Relaxed structures from a DFT study of SnO2 (P42/mnm) with Sb on 3.12% of the Sn sites (8.6×10²⁰ cm⁻³); periodic array of neutral dopants, at the undoped r2SCAN lattice

They can include metastable forms, forms that only their symmetry keeps from distorting, and reference structures, such as a clean host or a free molecule. Many lattices were held, and may come from another functional.

A doped cell (64 O, 1 Sb and 31 Sn atoms), relaxed in r2SCAN on the undoped crystal's lattice:
96
Lattice="9.5187 0 6.4018 0 9.5187 6.4018 -9.5187 0 6.4018" pbc="T T T"
Sb 0 0 0
O -0.908 0.908 1.543
Sn -4.759 0 3.201
Sn 0 0 3.211
Sn 4.759 0 3.201
O -3.287 1.443 3.191
O 1.448 1.448 3.194
O -1.443 3.287 3.191
Sn 0 4.759 3.201
O -5.69 0.926 4.804
O -0.925 0.925 4.798
O 3.834 0.925 4.799
Sn -2.379 2.379 4.8
Sn 2.378 2.378 4.804
O 0.925 3.834 4.799
O -0.926 5.69 4.804
Sn -4.753 0.001 6.402
Sn 0 0 6.402
O -8.103 1.416 6.402
O -3.303 1.456 6.402
O 1.453 1.453 6.402
O 6.216 1.45 6.402
O -6.228 3.291 6.402
O -1.456 3.303 6.402
O 3.305 3.305 6.402
Sn -4.759 4.759 6.402
Sn -0.001 4.753 6.402
Sn 4.759 4.759 6.402
O -3.291 6.228 6.402
O 1.45 6.216 6.402
O -1.416 8.103 6.402
O 0.908 8.611 7.944
O -5.69 0.926 7.999
O -0.925 0.925 8.006
O 3.834 0.925 8.004
Sn -7.135 2.383 8.012
Sn -2.379 2.379 8.004
Sn 2.379 2.378 7.999
Sn 7.127 2.392 7.996
O -3.834 3.834 8.001
O 0.925 3.834 8.004
O 5.681 3.838 8.004
O -5.685 5.685 8.001
O -0.926 5.69 7.999
O 3.838 5.681 8.004
Sn -2.383 7.135 8.012
Sn 2.392 7.127 7.996
Sn 0 0 9.593
O -3.287 1.443 9.612
O 1.448 1.448 9.609
O -6.215 3.304 9.607
O -1.443 3.287 9.612
O 3.304 3.304 9.598
Sn -4.759 4.759 9.601
Sn 0 4.759 9.603
Sn 4.759 4.759 9.605
O -3.304 6.215 9.607
O 1.443 6.231 9.593
O 6.215 6.215 9.598
O -1.448 8.071 9.596
O 3.287 8.076 9.593
Sn -2.392 2.392 11.209
Sn 2.383 2.383 11.194
O -3.838 3.838 11.202
O 0.926 3.829 11.206
O 5.685 3.834 11.204
O -5.681 5.681 11.202
O -0.925 5.685 11.201
O 3.834 5.685 11.204
Sn -7.127 7.127 11.209
Sn -2.378 7.14 11.206
Sn 2.379 7.14 11.202
Sn 7.135 7.135 11.194
O -3.834 8.594 11.201
O 0.925 8.594 11.2
O 5.69 8.593 11.206
O -0.908 0.908 11.261
O -1.45 3.303 12.804
Sn 0.001 4.765 12.804
O -3.305 6.214 12.804
O 1.456 6.216 12.804
O -6.216 8.068 12.804
O -1.453 8.066 12.804
O 3.303 8.062 12.804
Sn 4.753 9.517 12.804
O 0.926 3.829 14.401
O -0.925 5.685 14.406
Sn -2.378 7.14 14.401
Sn 2.379 7.14 14.406
O -3.834 8.594 14.406
O 0.925 8.594 14.407
O 5.69 8.593 14.401
O 1.443 6.231 16.014
O -1.448 8.071 16.011
O 3.287 8.076 16.014
O 0.908 8.611 17.663
